Relaxed structures: BaMn2SbAs

In BaMn2SbAs, every Mn atom was replaced by Fe, Co or Ni. Each began in the structure of BaMn2SbAs, and the atoms and the lattice relaxed within its symmetry.

BaFe2SbAs (I4mm), relaxed in r2SCAN (VASP) (doubtful: the cells may be in different spin or electronic states, so their differences needn't come from the stated change):
{"group": "I4mm", "cell": {"a": 4.045, "c": 13.089}, "sites": [["As", "2a", 0, 0, 0.6632], ["Ba", "2a", 0, 0, 0.0172], ["Fe", "4b", 0, 0.5, 0.2459], ["Sb", "2a", 0, 0, 0.3552]]}

BaFe2SbAs (I4mm), relaxed in HSE06 (our DFT code) (doubtful: a missing or small moment may come from starting with too little spin, or none):
{"group": "I4mm", "cell": {"a": 4.119, "c": 12.314}, "sites": [["As", "2a", 0, 0, 0.6704], ["Ba", "2a", 0, 0, 0.0131], ["Fe", "4b", 0, 0.5, 0.2448], ["Sb", "2a", 0, 0, 0.3542]]}

BaCo2SbAs (I4mm), relaxed in r2SCAN (VASP) (doubtful: the cells may be in different spin or electronic states, so their differences needn't come from the stated change):
{"group": "I4mm", "cell": {"a": 3.93, "c": 13.703}, "sites": [["As", "2a", 0, 0, 0.6582], ["Ba", "2a", 0, 0, 0.0212], ["Co", "4b", 0, 0.5, 0.2455], ["Sb", "2a", 0, 0, 0.357]]}

BaCo2SbAs (I4mm), relaxed in HSE06 (our DFT code) (doubtful: the cells may be in different spin or electronic states, so their differences needn't come from the stated change):
{"group": "I4mm", "cell": {"a": 3.92, "c": 13.487}, "sites": [["As", "2a", 0, 0, 0.6589], ["Ba", "2a", 0, 0, 0.0216], ["Co", "4b", 0, 0.5, 0.2451], ["Sb", "2a", 0, 0, 0.3567]]}

BaNi2SbAs (I4mm), unstable to distortion according to a learned potential, relaxed in PBEsol (our DFT code):
{"group": "I4mm", "cell": {"a": 4.253, "c": 11.483}, "sites": [["As", "2a", 0, 0, 0.6609], ["Ba", "2a", 0, 0, 0.0134], ["Ni", "4b", 0, 0.5, 0.2463], ["Sb", "2a", 0, 0, 0.3605]]}

BaNi2SbAs (I4mm), unstable to distortion according to a learned potential, relaxed in HSE06 (our DFT code):
{"group": "I4mm", "cell": {"a": 4.34, "c": 11.503}, "sites": [["As", "2a", 0, 0, 0.6714], ["Ba", "2a", 0, 0, 0.0105], ["Ni", "4b", 0, 0.5, 0.2459], ["Sb", "2a", 0, 0, 0.3536]]}

BaFe2SbAs (I4mm), held on the lattice of BaMn2SbAs, spin-polarized, relaxed in PBEsol (our DFT code):
{"group": "I4mm", "cell": {"a": 3.912, "c": 13.957}, "sites": [["As", "2a", 0, 0, 0.6583], ["Ba", "2a", 0, 0, 0.0225], ["Fe", "4b", 0, 0.5, 0.2452], ["Sb", "2a", 0, 0, 0.3562]]}

BaFe2SbAs (I4mm), held on the lattice of BaMn2SbAs, spin-polarized, relaxed in HSE06 (our DFT code) (doubtful):
{"group": "I4mm", "cell": {"a": 4.421, "c": 13.995}, "sites": [["As", "2a", 0, 0, 0.6521], ["Ba", "2a", 0, 0, 0.0085], ["Fe", "4b", 0, 0.5, 0.249], ["Sb", "2a", 0, 0, 0.3689]]}
